Computed properties of Ta4Mo3 (I4mm)

Ta4Mo3 was built from Ta4Mo3 (C2/m) by relaxing it anew from a structure of space group I4mm.

Method
Structure relaxed by r2SCAN in the program VASP. Relaxed separately: PBEsol (VASP) and the machine-learned potential PET-OMAD-S.

Computing times, on virtual CPUs of a shared Intel Xeon server
Method | k-points | One run
r2SCAN (VASP) | 12×12×12 | 4.3 min on 4 CPUs
PBEsol (VASP) | 12×12×12 | 3.2 min on 2 CPUs
PET-OMAD-S | n/a | under 1 s on 1 CPU
One run is the wall time to compute the 7-atom cell from scratch, at fixed geometry with those k-points, plus any analysis of its bands, orbitals and charges, which differs between methods.

The density of states is a broadened average over interpolated bands, and can be 20% or more from the value at the Fermi level itself.

Structure
The crystal is tetragonal (I4mm). Its primitive cell in JSON:
{"lattice_angstrom": [[0.0, -3.2166, 0.0], [-3.2166, 0.0, 0.0], [1.6083, -1.6083, -11.4555]], "species": ["Mo", "Mo", "Mo", "Ta", "Ta", "Ta", "Ta"], "fractional": [[0.4275, 0.5725, 0.1449], [0.5699, 0.4301, 0.8602], [0.8615, 0.1385, 0.277], [0.0001, 0.9999, 0.9997], [0.1389, 0.8611, 0.7222], [0.2904, 0.7096, 0.4192], [0.7152, 0.2848, 0.5696]]}

Stability
At 0 K, PET-OMAD-S finds no imaginary vibration in a supercell of 28 atoms. In r2SCAN another structure, of space group C2/m, lies 44 meV/atom lower.

Properties
Property | r2SCAN | PBEsol | PET-OMAD-S
Formation energy (eV/atom) | −0.130 | −0.127 | −0.121
Volume per atom (Å³) | 16.93 | 16.55 | 16.56
Bulk modulus (GPa) | n/a | n/a | 210
Density of states at E_F (states/eV per atom) | 0.82 | 0.79 | n/a

It has no band gap in r2SCAN, and the states at the Fermi level are mainly Ta d and Mo d.